Computed properties of Mg2Zr2Cr (I4/mmm)

Mg2Zr2Cr was built from Mg2Zr2Ti (I4/mmm) by replacing Ti by Cr.

Method
Structure relaxed by PBEsol in the program VASP. Also run on that structure: r2SCAN (VASP) and v2-sregTM (VASP). Relaxed separately: the machine-learned potential PET-OMat-S.

Computing times, on virtual CPUs of a shared AMD EPYC server
Method | k-points | One run
PBEsol (VASP) | 12×12×12 | 3.5 min on 6 CPUs
r2SCAN (VASP) | 12×12×12 | 10 min on 4 CPUs
v2-sregTM (VASP) | 12×12×12 | 5.2 min on 4 CPUs
PET-OMat-S | n/a | under 1 s on 1 CPU
One run is the wall time to compute the 5-atom cell from scratch, at fixed geometry with those k-points, plus any analysis of its bands, orbitals and charges, which differs between methods.

v2-sregTM is a simplified and regularised form of Tao and Mo's meta-GGA. The density of states is a broadened average over interpolated bands, and can be 20% or more from the value at the Fermi level itself. Bulk Mg2Zr2Cr was computed with parallel spins. At its relaxed geometry under PBEsol, one antiparallel start ends within 15 meV per magnetic atom, so the true order is left open.

Structure
The crystal is tetragonal (I4/mmm). Its primitive cell in JSON:
{"lattice_angstrom": [[0.0, -3.1539, 0.0], [-3.1539, 0.0, 0.0], [1.5769, -1.5769, -10.1085]], "species": ["Mg", "Mg", "Cr", "Zr", "Zr"], "fractional": [[0.195, 0.805, 0.61], [0.805, 0.195, 0.39], [0.0, 0.0, 0.0], [0.423, 0.577, 0.154], [0.577, 0.423, 0.846]]}

Properties
Property | Method and value
Formation energy (eV/atom) | PBEsol gives 0.092, PET-OMat-S gives 0.074
Spin moment per atom (μB) | PBEsol gives 0.07, r2SCAN gives 0.16, v2-sregTM gives 0.10
Volume per atom (Å³) | PBEsol gives 20.11, PET-OMat-S gives 20.67
Bulk modulus (GPa) | PET-OMat-S gives 61
Density of states at E_F (states/eV per atom) | PBEsol gives 0.97, r2SCAN gives 0.87, v2-sregTM gives 0.88

It has no band gap in PBEsol, and the states at the Fermi level are mainly Cr d and Zr d.

Stability
At 0 K, PET-OMat-S finds no imaginary vibration in a supercell of 80 atoms. In PBEsol it is unstable against its elements.